Computed properties of Ga3BIn (Pm-3m)

This crystal was modelled from Sc3BPb (Pm-3m) by replacing Pb by In, then replacing Sc by Ga.

Our DFT code relaxed the cell in PBE, with our DFT code's soft PAW datasets, plane waves to 420 eV, Gaussian smearing of 0.1 eV. A copy was also relaxed with the machine-learned potential MACE-MPA-0, r2SCAN (VASP) and PBEsol (GPAW).

Computing times, on virtual CPUs of a shared Intel Xeon (Granite Rapids) server
Method | k-points | One run
PBE (our DFT code) | 8×8×8 | 14 s on 1 CPU
PBEsol (GPAW) | 8×8×8 | not given
r2SCAN (VASP) | 8×8×8 | not given
MACE-MPA-0 | n/a | under 1 s on 1 CPU
One run is the wall time to compute the 5-atom cell from scratch, at fixed geometry with those k-points, plus any analysis of its bands, orbitals and charges, which differs between methods.

A machine-learned potential finds that this structure, once disturbed, distorts and gains at least 145 meV per atom. The density of states is a broadened average over interpolated bands, and can be 20% or more from the value at the Fermi level itself. PBE: This metal's shear constants change too much with the k-mesh or smearing to give.

Formation energy (eV/atom): PBE gives 0.381, MACE-MPA-0 gives 0.320, PBEsol gives 0.378
Volume per atom (Å³): PBE gives 18.42, MACE-MPA-0 gives 18.08, r2SCAN gives 17.87, PBEsol gives 17.70
Bulk modulus (GPa): PBE gives 58, r2SCAN gives 62, PBEsol gives 70
Density of states at E_F (states/eV per atom): PBE gives 0.49, r2SCAN gives 0.44, PBEsol gives 0.46

It has no band gap in PBE, and the states at the Fermi level are mainly Ga p and In p.

At 0 K, PBE finds it unstable, with imaginary vibration at the zone centre (down to 25i cm⁻¹), though local-orbital PBE in the program SIESTA finds no imaginary vibration at the zone centre. In PBE it is unstable against its elements.

The crystal is cubic (Pm-3m). Its primitive cell in fractional coordinates:
a, b, c = 4.516, 4.516, 4.516 Å; α, β, γ = 90°, 90°, 90°
B 0.5 0.5 0.5
Ga 0.5 0.5 0
Ga 0 0.5 0.5
Ga 0.5 0 0.5
In 0 0 0